Computed properties of PtNi4Cu5 (P4/mmm)

PtNi4Cu5 was modelled from PtNi4Al5 (P4/mmm; itself made from NiAl by substitution) by replacing Al by Cu.

We optimised the atoms and lattice with plane-wave PBEsol in GPAW, keeping the symmetry. For comparison we relaxed it with the machine-learned potential MACE-MPA-0 and rev-vdW-DF2 (VASP).

Computing times, on virtual CPUs of a shared server
Method | k-points | Work | Runs | Total CPU time
rev-vdW-DF2 (VASP) | 10×10×2 | 4 cells of 10 atoms, relaxed | 22 | 1.7 h
r2SCAN (VASP) | 10×10×2 | 2 cells of 10 atoms, relaxed | 16 | 6.4 h
MACE-MPA-0 | n/a | 4 cells of 10 atoms, relaxed, some with phonons and elastic constants | 83 | 0.7 min
This crystal was computed as one of a series. A total includes any relaxation, mostly from another method's geometry, and further runs for band edges, spin states, other properties or references, whose cells and meshes can differ.

A machine-learned potential finds that this structure, once disturbed, distorts and gains at least 16 meV per atom. The spins were started parallel, and another order may lie lower.

The crystal is tetragonal (P4/mmm). Its primitive cell in POSCAR format:
PtNi4Cu5
1.0
2.8728 0 0
0 2.8728 0
0 0 13.8034
Cu Ni Pt
5 4 1
Direct
0.5 0.5 0.8081
0.5 0.5 0.6161
0.5 0.5 0.3839
0.5 0.5 0.1919
0.5 0.5 0
0 0 0.9041
0 0 0.7126
0 0 0.2874
0 0 0.0959
0 0 0.5

At 0 K, PBEsol in the program VASP finds no imaginary vibration at the zone centre, though MACE-MPA-0 finds it unstable, with imaginary vibration in a supercell of 40 atoms (down to 60i cm⁻¹). In PBEsol it is unstable against its elements.

Property | Method and value
Formation energy (eV/atom) | PBEsol gives 0.057, MACE-MPA-0 gives 0.041, rev-vdW-DF2 gives 0.043
Spin moment per atom (μB) | PBEsol gives 0.11, rev-vdW-DF2 gives 0.12
Volume per atom (Å³) | PBEsol gives 11.39, MACE-MPA-0 gives 11.92, rev-vdW-DF2 gives 11.66
Bulk modulus (GPa) | MACE-MPA-0 gives 163

It has no band gap in PBEsol, and the states at the Fermi level are mainly Ni d and Cu d. Local-orbital PBE in the program CP2K has no result, as it didn't converge within the allowed steps.